Relaxed structures: ScInSe2

In ScInSe2, a fraction x of the Sc atoms was replaced by Al. Every composition used one cell of 12 atoms with 3 of these sites, and the atoms and the lattice relaxed.

ScInSe2 (Cm), relaxed in PBEsol (our DFT code):
{"group": "Cm", "cell": {"a": 6.625, "b": 3.825, "c": 7.973, "beta": 106.1}, "sites": [["In", "2a", 0.3326, 0.5, 0.4975], ["Sc", "2a", 0.5, 0.5, 0], ["Se", "2a", 0.0989, 0.5, 0.797], ["Se", "2a", 0.4, 0, 0.2]]}

ScInSe2 (Cm), relaxed in BEEF-vdW (VASP):
{"group": "Cm", "cell": {"a": 6.85, "b": 3.954, "c": 8.224, "beta": 106.12}, "sites": [["In", "2a", 0.1678, 0, 0.5032], ["Sc", "2a", 0.4999, 0.5, 0.9999], ["Se", "2a", 0.1024, 0.5, 0.8074], ["Se", "2a", 0.3983, 0, 0.195]]}

ScInSe2 (started in Cm), relaxed in r2SCAN (our DFT code):
{"group": "R3m", "cell": {"a": 3.899, "c": 23.299}, "sites": [["In", "3a", 0, 0, 0.8316], ["Sc", "3a", 0, 0, 0], ["Se", "3a", 0, 0, 0.399], ["Se", "3a", 0, 0, 0.6009]]}

ScInSe2 (started in Cm), relaxed in HSE06 (our DFT code):
{"group": "R3m", "cell": {"a": 3.9, "c": 23.367}, "sites": [["In", "3a", 0, 0, 0.1681], ["Sc", "3a", 0, 0, 0], ["Se", "3a", 0, 0, 0.3988], ["Se", "3a", 0, 0, 0.6016]]}

Sc2AlIn3Se6 (Cm), relaxed in BEEF-vdW (VASP) (doubtful: the cells may differ in a second way, such as a distortion that only some of them made, so their differences needn't come from the stated change):
{"group": "Cm", "cell": {"a": 6.776, "b": 11.75, "c": 8.269, "beta": 106.09}, "sites": [["Al", "2a", 0.0018, 0, 0.9977], ["In", "2a", 0.3363, 0.5, 0.5292], ["In", "4b", 0.3284, 0.1694, 0.4734], ["Sc", "4b", 0.4998, 0.1678, 0.0004], ["Se", "2a", 0.1181, 0.5, 0.8171], ["Se", "2a", 0.3793, 0, 0.187], ["Se", "4b", 0.0982, 0.16, 0.8135], ["Se", "4b", 0.4031, 0.3398, 0.1889]]}

Sc2AlIn3Se6 (Cm), relaxed in r2SCAN (our DFT code) (doubtful: the cells may differ in a second way, such as a distortion that only some of them made, so their differences needn't come from the stated change):
{"group": "Cm", "cell": {"a": 6.649, "b": 11.554, "c": 8.588, "beta": 106.04}, "sites": [["Al", "2a", 0.4942, 0.5, 0.9992], ["In", "2a", 0.1595, 0, 0.4235], ["In", "4b", 0.1777, 0.3302, 0.5682], ["Sc", "4b", 0.0011, 0.3311, 0.9999], ["Se", "2a", 0.1214, 0.5, 0.8168], ["Se", "2a", 0.3753, 0, 0.1675], ["Se", "4b", 0.0962, 0.1624, 0.8104], ["Se", "4b", 0.4025, 0.3404, 0.1762]]}

Sc2AlIn3Se6 (Cm), relaxed in HSE06 (our DFT code) (doubtful: the cells may differ in a second way, such as a distortion that only some of them made, so their differences needn't come from the stated change):
{"group": "Cm", "cell": {"a": 6.651, "b": 11.547, "c": 8.576, "beta": 106.05}, "sites": [["Al", "2a", 0.4946, 0.5, 0.0003], ["In", "2a", 0.1603, 0, 0.4255], ["In", "4b", 0.1762, 0.3296, 0.5655], ["Sc", "4b", 0.0013, 0.3309, 0.9994], ["Se", "2a", 0.1227, 0.5, 0.8177], ["Se", "2a", 0.3753, 0, 0.1672], ["Se", "4b", 0.0962, 0.1618, 0.8115], ["Se", "4b", 0.4026, 0.3404, 0.1764]]}

AlInSe2 (Cm), relaxed in PBEsol (our DFT code):
{"group": "Cm", "cell": {"a": 6.433, "b": 3.712, "c": 7.858, "beta": 105.88}, "sites": [["Al", "2a", 0.0001, 0, 0.0005], ["In", "2a", 0.1673, 0, 0.5011], ["Se", "2a", 0.1047, 0.5, 0.815], ["Se", "2a", 0.3964, 0, 0.1889]]}

AlInSe2 (Cm), relaxed in BEEF-vdW (VASP):
{"group": "Cm", "cell": {"a": 6.575, "b": 3.795, "c": 8.141, "beta": 105.63}, "sites": [["Al", "2a", 0.0001, 0, 0.0007], ["In", "2a", 0.1668, 0, 0.4992], ["Se", "2a", 0.1073, 0.5, 0.8228], ["Se", "2a", 0.3942, 0, 0.1829]]}

AlInSe2 (Cm), relaxed in HSE06 (our DFT code):
{"group": "Cm", "cell": {"a": 6.47, "b": 3.735, "c": 7.994, "beta": 105.66}, "sites": [["Al", "2a", 0.4998, 0.5, 0.9994], ["In", "2a", 0.3348, 0.5, 0.5047], ["Se", "2a", 0.1044, 0.5, 0.8133], ["Se", "2a", 0.3924, 0, 0.1771]]}
